Relaxed structures: In4PAs3

One point defect at a time was put into In4PAs3: As-on-In antisite (next to 2 As and 2 P); In vacancy (next to 4 As). The perfect cell has 32 atoms. Its lattice was held, and the atoms relaxed.

A neutral As-on-In antisite (next to 2 As and 2 P) in In4PAs3 (Amm2), 32-atom cell, relaxed in PBEsol (VASP):
{"group": "Imm2", "cell": {"a": 8.546, "b": 17.083, "c": 12.066}, "sites": [["As", "2a", 0, 0, 0.119], ["As", "4c", 0.2459, 0, 0.248], ["As", "4c", 0.2493, 0.5, 0.2508], ["As", "4d", 0, 0.1247, 0.4996], ["As", "4d", 0, 0.3745, 0.4995], ["As", "8e", 0.2493, 0.2505, 0.25], ["In", "2a", 0, 0, 0.626], ["In", "2b", 0, 0.5, 0.1207], ["In", "2b", 0, 0.5, 0.6238], ["In", "4d", 0, 0.2497, 0.6256], ["In", "4d", 0, 0.2517, 0.1205], ["In", "8e", 0.244, 0.1249, 0.8782], ["In", "8e", 0.246, 0.3747, 0.8765], ["P", "4d", 0, 0.1261, 0.0025], ["P", "4d", 0, 0.3761, 0.9991]]}

A neutral As-on-In antisite (next to 2 As and 2 P) in In4PAs3 (Amm2), 32-atom cell, relaxed in PBE (CP2K):
{"group": "Imm2", "cell": {"a": 8.696, "b": 17.388, "c": 12.279}, "sites": [["As", "2a", 0, 0, 0.1195], ["As", "4c", 0.2459, 0, 0.2477], ["As", "4c", 0.2494, 0.5, 0.2507], ["As", "4d", 0, 0.1247, 0.4998], ["As", "4d", 0, 0.3743, 0.4995], ["As", "8e", 0.2495, 0.2505, 0.2502], ["In", "2a", 0, 0, 0.626], ["In", "2b", 0, 0.5, 0.1206], ["In", "2b", 0, 0.5, 0.6231], ["In", "4d", 0, 0.2497, 0.6257], ["In", "4d", 0, 0.2515, 0.1206], ["In", "8e", 0.244, 0.1248, 0.8782], ["In", "8e", 0.2462, 0.3747, 0.8765], ["P", "4d", 0, 0.1255, 0.0028], ["P", "4d", 0, 0.376, 0.9989]]}

A neutral In vacancy (next to 4 As) in In4PAs3 (Amm2), 32-atom cell, relaxed in PBEsol (VASP):
{"group": "Imm2", "cell": {"a": 8.546, "b": 17.083, "c": 12.066}, "sites": [["As", "4c", 0.2171, 0, 0.725], ["As", "4c", 0.2478, 0, 0.2532], ["As", "4d", 0, 0.1084, 0.5254], ["As", "4d", 0, 0.3769, 0.4912], ["As", "8e", 0.2491, 0.2474, 0.2521], ["In", "2a", 0, 0, 0.1195], ["In", "2b", 0, 0.5, 0.128], ["In", "2b", 0, 0.5, 0.6264], ["In", "4d", 0, 0.2494, 0.1204], ["In", "4d", 0, 0.2496, 0.6218], ["In", "8e", 0.2403, 0.1197, 0.8669], ["In", "8e", 0.2448, 0.1235, 0.3878], ["P", "4d", 0, 0.1244, 0.9972], ["P", "4d", 0, 0.3756, 0.0025]]}

A neutral In vacancy (next to 4 As) in In4PAs3 (Amm2), 32-atom cell, relaxed in PBE (CP2K):
{"group": "Imm2", "cell": {"a": 8.696, "b": 17.388, "c": 12.279}, "sites": [["As", "4c", 0.2221, 0, 0.7292], ["As", "4c", 0.2481, 0, 0.2529], ["As", "4d", 0, 0.1117, 0.5204], ["As", "4d", 0, 0.3769, 0.4926], ["As", "8e", 0.2494, 0.2482, 0.2516], ["In", "2a", 0, 0, 0.1198], ["In", "2b", 0, 0.5, 0.1272], ["In", "2b", 0, 0.5, 0.6269], ["In", "4d", 0, 0.2497, 0.1205], ["In", "4d", 0, 0.2499, 0.6219], ["In", "8e", 0.2406, 0.1202, 0.8686], ["In", "8e", 0.2468, 0.1239, 0.3861], ["P", "4d", 0, 0.1246, 0.998], ["P", "4d", 0, 0.3756, 0.0022]]}
